Relaxed structures: Sr2Cu

One point defect at a time was put into Sr2Cu: Cu vacancy; O interstitial. The perfect cell has 36 atoms. Its lattice was held, and the atoms relaxed.

A neutral Cu vacancy in Sr2Cu (C2/m), 36-atom cell, relaxed in r2SCAN:
35
Lattice="6.6655 -6.5229 6.7847 -6.6655 -6.5229 -6.7847 9.1249 6.5229 -6.7708" pbc="T T T"
Sr 3.549 0 -11.616
Sr 0.197 -4.339 -8.667
Sr 4.016 -2.191 -8.171
Sr -1.561 -6.523 -5.452
Sr -1.514 -2.144 -5.462
Sr 6.353 -4.336 -5.404
Sr 6.353 4.336 -5.404
Sr 6.358 0 -5.316
Sr 10.137 -2.157 -4.867
Sr 10.137 2.157 -4.867
Sr 2.296 -4.344 -4.82
Sr 2.328 0 -4.84
Cu -3.433 -8.824 -4.174
Cu -3.433 -4.222 -4.174
Cu 4.495 -6.523 -3.932
Cu 4.492 -2.174 -3.878
Cu 4.492 2.174 -3.878
Cu 4.65 -8.688 -2.76
Cu 4.65 -4.358 -2.76
Cu 12.527 -2.169 -2.838
Cu 12.527 2.169 -2.838
Cu 4.638 0 -2.711
Sr -1.092 -8.71 -1.98
Sr -1.092 -4.335 -1.98
Sr 6.874 -6.523 -1.932
Sr 6.862 -2.184 -1.882
Sr 10.682 -4.332 -1.386
Sr 10.664 0 -1.354
Sr 2.756 -10.862 -1.287
Sr 2.745 -6.523 -1.34
Sr 2.756 -2.184 -1.287
Sr 5.152 -4.379 1.323
Sr 8.961 -2.178 1.965
Cu 3.241 -6.523 2.771
Sr 5.603 -6.523 4.85

A neutral Cu vacancy in Sr2Cu (C2/m), 36-atom cell, relaxed in PBEsol:
35
Lattice="6.5651 -6.4356 6.5044 -6.5651 -6.4356 -6.5044 8.991 6.4356 -6.4945" pbc="T T T"
Sr 3.484 0 -11.119
Sr 0.214 -4.274 -8.332
Sr 3.954 -2.152 -7.771
Sr -1.536 -6.436 -5.3
Sr -1.486 -2.119 -5.273
Sr 6.275 -4.278 -5.241
Sr 6.275 4.278 -5.241
Sr 6.286 0 -5.124
Sr 2.236 -4.287 -4.61
Sr 9.974 -2.132 -4.638
Sr 2.266 0 -4.623
Sr 9.974 2.132 -4.638
Cu -3.387 -8.686 -4.031
Cu -3.387 -4.186 -4.031
Cu 4.419 -6.436 -3.841
Cu 4.418 -2.145 -3.79
Cu 4.418 2.145 -3.79
Cu 12.352 -2.146 -2.653
Cu 12.352 2.146 -2.653
Cu 4.59 -8.57 -2.607
Cu 4.59 -4.301 -2.607
Cu 4.577 0 -2.549
Sr -1.056 -8.576 -1.915
Sr 6.792 -6.436 -1.877
Sr -1.056 -4.295 -1.915
Sr 6.779 -2.161 -1.827
Sr 10.519 -4.284 -1.267
Sr 2.7 -10.709 -1.201
Sr 2.704 -6.436 -1.236
Sr 2.7 -2.162 -1.201
Sr 10.497 0 -1.243
Sr 5.079 -4.317 1.231
Sr 8.801 -2.148 1.895
Cu 3.185 -6.436 2.621
Sr 5.545 -6.436 4.635

A neutral O interstitial in Sr2Cu (C2/m), 36-atom cell, relaxed in r2SCAN:
37
Lattice="6.6655 -6.5229 6.7847 -6.6655 -6.5229 -6.7847 9.1249 6.5229 -6.7708" pbc="T T T"
Sr 3.489 -0.067 -11.655
Cu 5.857 -0.073 -9.674
Sr 0.122 -4.37 -8.717
Sr 3.969 -2.233 -8.209
Sr 4.062 2.048 -8.058
Sr -1.564 -6.563 -5.526
Sr -1.641 -2.233 -5.429
Sr 6.377 4.29 -5.432
Sr 6.474 -4.173 -5.329
Sr 6.474 -0.293 -5.329
Sr 2.25 -4.394 -4.865
Sr 2.25 -0.072 -4.865
Sr 10.154 2.124 -4.87
Sr 9.911 -2.233 -4.803
O 7.57 -2.233 -4.48
Cu -3.425 -8.756 -4.096
Cu 4.467 -6.56 -4.009
Cu -3.484 -4.401 -3.983
Cu 4.467 2.094 -4.009
Cu 4.294 -2.233 -3.88
Cu 4.589 -8.756 -2.875
Cu 12.522 2.13 -2.889
Cu 4.571 -4.423 -2.783
Cu 12.443 -2.233 -2.805
Cu 4.571 -0.043 -2.783
Sr 6.945 -2.233 -2.18
Sr -1.078 -8.756 -2.071
Sr -1.095 -4.424 -1.969
Sr 6.787 -6.619 -1.932
Sr 2.699 -10.902 -1.388
Sr 2.699 -6.61 -1.388
Sr 2.708 -2.233 -1.32
Sr 10.727 0.008 -1.273
Sr 5.102 -4.426 1.259
Sr 8.934 -2.233 1.862
Cu 3.182 -6.588 2.802
Sr 5.571 -6.565 4.815

A neutral O interstitial in Sr2Cu (C2/m), 36-atom cell, relaxed in PBEsol:
37
Lattice="6.5651 -6.4356 6.5044 -6.5651 -6.4356 -6.5044 8.991 6.4356 -6.4945" pbc="T T T"
Sr 3.415 -0.069 -11.146
Cu 5.78 -0.075 -9.198
Sr 0.147 -4.32 -8.385
Sr 3.89 -2.203 -7.801
Sr 3.986 2.03 -7.689
Sr -1.544 -6.483 -5.335
Sr -1.577 -2.203 -5.253
Sr 6.286 4.232 -5.263
Sr 6.373 -4.137 -5.181
Sr 6.373 -0.269 -5.181
Sr 2.183 -4.349 -4.646
Sr 9.785 -2.203 -4.607
Sr 2.183 -0.058 -4.646
Sr 9.981 2.098 -4.642
O 7.46 -2.203 -4.357
Cu -3.388 -8.639 -3.949
Cu 4.393 -6.473 -3.903
Cu -3.426 -4.347 -3.875
Cu 4.393 2.066 -3.903
Cu 4.225 -2.203 -3.803
Cu 4.538 -8.639 -2.7
Cu 12.345 2.104 -2.694
Cu 4.511 -4.358 -2.626
Cu 12.287 -2.203 -2.643
Cu 4.511 -0.048 -2.626
Sr 6.835 -2.203 -2.08
Sr -1.028 -8.639 -1.988
Sr 6.712 -6.522 -1.881
Sr -1.059 -4.367 -1.9
Sr 2.666 -10.76 -1.274
Sr 2.666 -6.517 -1.274
Sr 2.648 -2.203 -1.236
Sr 10.551 -0.001 -1.184
Sr 5.021 -4.359 1.169
Sr 8.783 -2.203 1.81
Cu 3.139 -6.495 2.629
Sr 5.506 -6.475 4.605
